Relaxed structures: ZrPtSi2

Films of ZrPtSi2 with (010) faces were cut to different thicknesses. Each has the bulk's composition, and bare surfaces. Indices refer to the conventional cell of the ordered crystal (Pmc21). The in-plane lattice was held at the bulk's, and all atoms relaxed.

The (010) surface of ZrPtSi2 (Pmc21), 6.9 Å film, relaxed in PBEsol (GPAW):
8
Lattice="6.1497 0 0 0 3.0412 0 0 0 19.1974" pbc="T T F"
Zr 6.122 1.521 6.652
Si 4.199 0 7.71
Si 1.962 1.521 8.346
Pt 0.016 0 9.262
Pt 3.091 0 9.936
Si 5.037 1.521 10.852
Si 1.124 0 11.488
Zr 3.047 1.521 12.546

The (010) surface of ZrPtSi2 (Pmc21), 13.8 Å film, relaxed in PBEsol (GPAW):
16
Lattice="6.1497 0 0 0 3.0412 0 0 0 26.1176" pbc="T T F"
Zr 6.114 1.521 6.639
Si 4.17 0 7.697
Si 2.004 1.521 8.344
Pt 0.03 0 9.199
Pt 3.11 0 10.029
Si 5.059 1.521 10.824
Si 1.06 0 11.424
Zr 3.053 1.521 12.665
Zr 6.128 1.521 13.453
Si 4.135 0 14.693
Si 1.984 1.521 15.293
Pt 0.035 0 16.088
Pt 3.105 0 16.919
Si 5.078 1.521 17.774
Si 1.095 0 18.421
Zr 3.039 1.521 19.478

The (010) surface of ZrPtSi2 (Pmc21), 20.8 Å film, relaxed in PBEsol (GPAW):
24
Lattice="6.1497 0 0 0 3.0412 0 0 0 33.0378" pbc="T T F"
Zr 6.116 1.521 6.627
Si 4.175 0 7.69
Si 2.003 1.521 8.337
Pt 0.033 0 9.188
Pt 3.114 0 10.024
Si 5.065 1.521 10.817
Si 1.065 0 11.416
Zr 3.059 1.521 12.666
Zr 6.12 1.521 13.43
Si 4.114 0 14.701
Si 1.997 1.521 15.299
Pt 0.036 0 16.036
Pt 3.111 0 17.002
Si 5.072 1.521 17.739
Si 1.039 0 18.336
Zr 3.045 1.521 19.608
Zr 6.134 1.521 20.371
Si 4.14 0 21.622
Si 1.99 1.521 22.22
Pt 0.039 0 23.014
Pt 3.108 0 23.849
Si 5.078 1.521 24.7
Si 1.1 0 25.348
Zr 3.041 1.521 26.411
